Relaxed structures: AlB3N4

In AlB3N4, every Al atom was replaced by Sc or In. Each began in the structure of AlB3N4, and the atoms and the lattice relaxed within its symmetry.

AlB3N4 (Imm2), unstable to distortion according to a learned potential, relaxed in PBE+D3(BJ) (VASP):
{"group": "Imm2", "cell": {"a": 2.638, "b": 13.252, "c": 4.705}, "sites": [["Al", "2b", 0, 0.5, 0.0283], ["B", "2a", 0, 0, 0.0236], ["B", "4d", 0, 0.2496, 0.9781], ["N", "2a", 0, 0, 0.3139], ["N", "2b", 0, 0.5, 0.3888], ["N", "4d", 0, 0.249, 0.6446]]}

ScB3N4 (Imm2), unstable to distortion according to a learned potential, relaxed in PBE+D3(BJ) (VASP):
{"group": "Imm2", "cell": {"a": 2.661, "b": 12.289, "c": 5.074}, "sites": [["B", "2a", 0, 0, 0.9641], ["B", "4d", 0, 0.2494, 0.0303], ["N", "2a", 0, 0, 0.6949], ["N", "2b", 0, 0.5, 0.5783], ["N", "4d", 0, 0.246, 0.3758], ["Sc", "2b", 0, 0.5, 0.9505]]}

ScB3N4 (Imm2), held on the lattice of AlB3N4, relaxed in PBE+D3(BJ) (VASP):
{"group": "Imm2", "cell": {"a": 2.638, "b": 13.252, "c": 4.705}, "sites": [["B", "2a", 0, 0, 0.004], ["B", "4d", 0, 0.2503, 0.9866], ["N", "2a", 0, 0, 0.2841], ["N", "2b", 0, 0.5, 0.4051], ["N", "4d", 0, 0.2487, 0.6537], ["Sc", "2b", 0, 0.5, 0.0263]]}
